Relaxed structures: Hf3ZrS3Se5

In Hf3ZrS3Se5, one Hf atom in 9 (site 3 of 3) was replaced by Sc, Ta or Bi. All runs used one cell of 36 atoms, in which the atoms and the lattice relaxed.

Hf3ZrS3Se5 (P3m1), relaxed in PBE+D3(BJ) (VASP):
{"group": "P3m1", "cell": {"a": 3.675, "c": 23.806}, "sites": [["Hf", "1a", 0, 0, 0.5078], ["Hf", "1a", 0, 0, 0.745], ["Hf", "1a", 0, 0, 0.9934], ["S", "1b", "1/3", "2/3", 0.5662], ["S", "1c", "2/3", "1/3", 0.6865], ["S", "1c", "2/3", "1/3", 0.9349], ["Se", "1b", "1/3", "2/3", 0.0617], ["Se", "1b", "1/3", "2/3", 0.3189], ["Se", "1b", "1/3", "2/3", 0.8133], ["Se", "1c", "2/3", "1/3", 0.1823], ["Se", "1c", "2/3", "1/3", 0.4395], ["Zr", "1a", 0, 0, 0.2506]]}

Sc substituting for Hf (site 3 of 3) in Hf3ZrS3Se5 (P3m1), 1 in 9, relaxed in PBE+D3(BJ) (VASP):
{"group": "P31m", "cell": {"a": 6.361, "c": 23.619}, "sites": [["Hf", "1a", 0, 0, 0.5088], ["Hf", "1a", 0, 0, 0.9925], ["Hf", "2b", "1/3", "2/3", 0.5087], ["Hf", "2b", "1/3", "2/3", 0.7445], ["Hf", "2b", "1/3", "2/3", 0.9926], ["S", "3c", 0, 0.3333, 0.5672], ["S", "3c", 0, 0.6608, 0.686], ["S", "3c", 0, 0.6666, 0.934], ["Sc", "1a", 0, 0, 0.744], ["Se", "3c", 0, 0.3333, 0.0617], ["Se", "3c", 0, 0.3333, 0.3195], ["Se", "3c", 0, 0.3354, 0.8142], ["Se", "3c", 0, 0.6666, 0.4395], ["Se", "3c", 0, 0.6667, 0.1816], ["Zr", "1a", 0, 0, 0.2506], ["Zr", "2b", "1/3", "2/3", 0.2506]]}

Ta substituting for Hf (site 3 of 3) in Hf3ZrS3Se5 (P3m1), 1 in 9, spin-polarized, relaxed in PBE+D3(BJ) (VASP):
{"group": "P31m", "cell": {"a": 6.318, "c": 23.813}, "sites": [["Hf", "1a", 0, 0, 0.5084], ["Hf", "1a", 0, 0, 0.9929], ["Hf", "2b", "1/3", "2/3", 0.5084], ["Hf", "2b", "1/3", "2/3", 0.7443], ["Hf", "2b", "1/3", "2/3", 0.9929], ["S", "3c", 0, 0.3335, 0.5675], ["S", "3c", 0, 0.6666, 0.9336], ["S", "3c", 0, 0.6772, 0.6862], ["Se", "3c", 0, 0.3276, 0.8133], ["Se", "3c", 0, 0.3333, 0.0615], ["Se", "3c", 0, 0.3333, 0.3195], ["Se", "3c", 0, 0.6667, 0.1817], ["Se", "3c", 0, 0.6668, 0.4397], ["Ta", "1a", 0, 0, 0.7461], ["Zr", "1a", 0, 0, 0.2506], ["Zr", "2b", "1/3", "2/3", 0.2506]]}

Bi substituting for Hf (site 3 of 3) in Hf3ZrS3Se5 (P3m1), 1 in 9, spin-polarized, relaxed in PBE+D3(BJ) (VASP):
{"group": "P31m", "cell": {"a": 6.408, "c": 23.912}, "sites": [["Bi", "1a", 0, 0, 0.7543], ["Hf", "1a", 0, 0, 0.5065], ["Hf", "1a", 0, 0, 0.9952], ["Hf", "2b", "1/3", "2/3", 0.5065], ["Hf", "2b", "1/3", "2/3", 0.7394], ["Hf", "2b", "1/3", "2/3", 0.9953], ["S", "3c", 0, 0.3333, 0.5638], ["S", "3c", 0, 0.6501, 0.6828], ["S", "3c", 0, 0.6669, 0.9377], ["Se", "3c", 0, 0.3333, 0.3186], ["Se", "3c", 0, 0.3334, 0.063], ["Se", "3c", 0, 0.3749, 0.8151], ["Se", "3c", 0, 0.6666, 0.4387], ["Se", "3c", 0, 0.6667, 0.1832], ["Zr", "1a", 0, 0, 0.2509], ["Zr", "2b", "1/3", "2/3", 0.2509]]}
